ScCoSi (Pnma)

The starting structure is Materials Project mp-1103034.

VASP relaxed the atoms and the lattice in PBE, with PBE PAW potentials (Si, Sc_sv, Co), a 520 eV cutoff, Gaussian smearing of 0.1 eV and 4×7×4 k-points along the computed cell's own vectors. The spins are collinear and spin–orbit coupling is left out, so no moment has an orbital part. An atom's moment is the part within a sphere round it, so the atoms' moments needn't add up to the cell's.

Computing times, on virtual CPUs of a shared Intel Xeon server
Method | k-points | Work | Runs | Total CPU time
PBE (VASP) | 4×7×4 | 1 cell of 12 atoms, relaxed | 5 | 2.7 h
A total includes any relaxation, mostly from another method's geometry, and further runs for band edges, spin states, other properties or references, whose cells and meshes can differ.

The PBE formation energy is against the pure elements, each relaxed by the same method, and has no fitted corrections. In a test on known compounds, such values lay typically 0.05 eV per atom from measured enthalpies, and over 0.18 in one case of ten. It doesn't show whether the crystal is stable against other compounds.

The crystal is orthorhombic (Pnma). Its 12-atom cell in extended XYZ format, in Å:
12
Lattice="6.4426 0 0 0 3.9911 0 0 0 6.8343" pbc="T T T"
Si 1.895 0.998 2.671
Si 5.117 0.998 0.747
Si 4.547 2.993 4.164
Si 1.326 2.993 6.088
Sc 6.394 0.998 4.744
Sc 3.173 0.998 5.507
Sc 0.048 2.993 2.09
Sc 3.27 2.993 1.327
Co 0.98 0.998 0.424
Co 4.201 0.998 2.993
Co 5.463 2.993 6.41
Co 2.241 2.993 3.841

Spin moments in μB, in the same order of atoms:
PBE: 0.00 0.00 0.00 0.00 0.00 0.00 0.00 0.00 0.00 0.00 0.00 0.00

Property | Method and value
Net spin moment of the 12-atom cell | PBE gives 0.00 μB
Formation energy | PBE gives −0.840 eV/atom
Volume | PBE gives 14.64 Å³ per atom

In PBE the state given has no atom with a moment of 0.1 μB or more, and no gap or one of under 0.1 eV. Its spins started with sizes of 2.5 μB on Co. The crystal was first relaxed from a start with parallel spins, and two other patterns of signs were then tried at that geometry. Both ended with much the same moments as the first. An order that wasn't tried may lie lower. The relaxation kept the symmetry of the atoms and their starting spins. Any distortions of under 0.02 Å were then averaged out.